Relaxed structures: Li2CdSnGe2

Films of Li2CdSnGe2 with (11-20) faces were cut to different thicknesses. Each has the bulk's composition, and bare surfaces. Indices refer to the conventional cell of the ordered crystal (R3m). The in-plane lattice was held at the bulk's, and all atoms relaxed.

The (11-20) surface of Li2CdSnGe2 (R3m), 4.5 Å film, relaxed in PBEsol (VASP):
12
Lattice="7.7084 0.0004 0 -2.5701 7.2677 0 0 0 15.2254" pbc="T T F"
Ge 1.322 4.519 6.207
Li 3.872 0.007 6.329
Li -1.206 3.57 6.324
Ge 6.565 0.799 6.515
Sn 3.668 5.435 6.87
Cd 1.195 2.024 7.066
Cd -0.09 5.658 8.16
Sn 4.953 1.802 8.355
Ge 5.28 4.433 8.71
Li 2.587 3.64 8.896
Li -2.492 7.204 8.901
Ge 2.607 0.885 9.018

The (11-20) surface of Li2CdSnGe2 (R3m), 6.7 Å film, relaxed in PBEsol (VASP):
18
Lattice="7.7084 0.0004 0 -2.5701 7.2677 0 0 0 17.4508" pbc="T T F"
Li -1.222 3.704 6.23
Ge 6.369 0.886 6.339
Ge 1.336 4.577 6.292
Li 1.223 7.245 6.434
Sn 3.753 5.487 6.703
Cd 1.034 2.011 6.953
Ge 2.626 0.787 8.725
Sn 5.219 1.63 8.725
Li 2.622 3.643 8.725
Ge 5.354 4.416 8.725
Cd 0.289 5.358 8.725
Li 5.149 7.209 8.725
Cd 1.034 2.011 10.498
Sn 3.753 5.487 10.748
Li 1.223 7.245 11.016
Ge 6.369 0.886 11.111
Li -1.222 3.704 11.221
Ge 1.336 4.577 11.159

The (11-20) surface of Li2CdSnGe2 (R3m), 8.9 Å film, relaxed in PBEsol (VASP):
24
Lattice="7.7084 0.0004 0 -2.5701 7.2677 0 0 0 19.6762" pbc="T T F"
Li -1.281 3.699 6.129
Ge 1.274 4.627 6.328
Ge 6.408 0.856 6.422
Li 1.28 7.262 6.465
Sn 3.784 5.413 6.567
Cd 0.999 2.077 6.977
Ge 2.607 0.862 8.72
Sn 5.154 1.694 8.701
Li 2.572 3.685 8.702
Ge 5.261 4.447 8.683
Cd 0.13 5.425 8.706
Li -2.497 7.194 8.701
Li 3.857 0.051 10.974
Ge 6.546 0.813 10.993
Cd 1.415 1.791 10.971
Li -1.212 3.56 10.975
Ge 1.322 4.496 10.956
Sn 3.868 5.328 10.975
Cd -0.286 5.711 12.699
Sn 5.069 1.779 13.109
Li 2.565 3.628 13.211
Ge 2.559 0.993 13.348
Ge 5.123 4.49 13.255
Li 0.004 0.065 13.547
